Orthorhombic Rb2Li2CaZnSe4 from first principles

Rb2Li2CaZnSe4 was built from RbLiZnSe2 (I-4m2) by replacing 50% of the Zn by Mg in an ordered pattern, then replacing Mg by Ca.

How was it computed?
Our DFT code relaxed the cell in r2SCAN, with our DFT code's soft PAW datasets, plane waves to 500 eV, Gaussian smearing of 0.02 eV. That geometry also served for G0W0@r2SCAN (VASP). A copy was also relaxed with PBEsol (our DFT code).

Computing times, on virtual CPUs of a shared AMD EPYC server
Method | k-points | One run
r2SCAN (our DFT code) | 4×4×4 | 69 s on 1 CPU
PBEsol (our DFT code) | 4×4×4 | 32 s on 1 CPU
SCAN+rVV10 (VASP) | 4×4×4 | not given
r2SCAN+D3(BJ)-ATM (our DFT code) | 4×4×4 | 31 s on 1 CPU
DD-PBE0 (VASP) | 2×2×2 | not given
HSE06 (VASP) | 2×2×2 | not given
G0W0@r2SCAN (VASP) | 2×3×3 | not given
evGW0@PBEsol (VASP) | 2×2×2 | not given
One run is the wall time to compute the 10-atom cell from scratch, at fixed geometry with those k-points, plus any analysis of its bands, orbitals and charges, which differs between methods. One run of DD-PBE0 (VASP) leaves out the run for its permittivity.

The G0W0@r2SCAN gap is rough, as its basis and k-mesh aren't fully converged.

Where are the atoms?
The crystal is orthorhombic (C222). Its primitive cell in fractional coordinates:
a, b, c = 6.248, 6.219, 7.78 Å; α, β, γ = 113.56°, 90°, 90°
Li 0.75 0 0.5
Li 0.25 0.5 0.5
Ca 0.75 0.5 0.5
Zn 0.25 0 0.5
Se 0.0186 0.332 0.7025
Se 0.4814 0.8705 0.7025
Se 0.4814 0.1295 0.2975
Se 0.0186 0.668 0.2975
Rb 0.0172 0 0
Rb 0.4828 0.5 0

What does the calculation predict?
Property | r2SCAN | G0W0@r2SCAN | PBEsol
Band gap (eV) | 2.64 | 3.78 | 2.05
Formation energy (eV/atom) | −1.437 | n/a | −1.229
Volume per atom (Å³) | 27.71 | n/a | 26.75
Mean static permittivity | 9.9 | n/a | 10.8
Bulk modulus (GPa) | n/a | n/a | 21
Harmonic-mean electron mass (m_e) | 0.321 | n/a | 0.279

In r2SCAN the gap is indirect; the valence edge is mainly Se p. The self-consistent evGW0@PBEsol in the program VASP gives a band gap of 3.73 eV.

What is known of its stability?
At 0 K, r2SCAN finds no imaginary vibration at the zone centre.